Relaxed structures: NaAg2

In NaAg2, every Ag atom was replaced by Cu or Au. Each began in the structure of NaAg2, and the atoms and the lattice relaxed within its symmetry.

NaCu2 (Fd-3m), relaxed in LDA (GPAW):
{"group": "Fd-3m", "origin": 2, "cell": {"a": 7.009}, "sites": [["Cu", "16d", 0, 0, 0.5], ["Na", "8a", 0.125, 0.125, 0.125]]}

NaCu2 (Fd-3m), relaxed in r2SCAN (GPAW):
{"group": "Fd-3m", "origin": 2, "cell": {"a": 7.166}, "sites": [["Cu", "16d", 0, 0, 0.5], ["Na", "8a", 0.125, 0.125, 0.125]]}

NaCu2 (Fd-3m), held on the lattice of NaAg2, relaxed in PBEsol (VASP):
{"group": "Fd-3m", "origin": 2, "cell": {"a": 7.848}, "sites": [["Cu", "16d", 0, 0, 0.5], ["Na", "8a", 0.125, 0.125, 0.125]]}

NaCu2 (Fd-3m), held on the lattice of NaAg2, relaxed in LDA (SIESTA):
{"group": "Fd-3m", "origin": 2, "cell": {"a": 7.751}, "sites": [["Cu", "16d", 0, 0, 0.5], ["Na", "8a", 0.125, 0.125, 0.125]]}
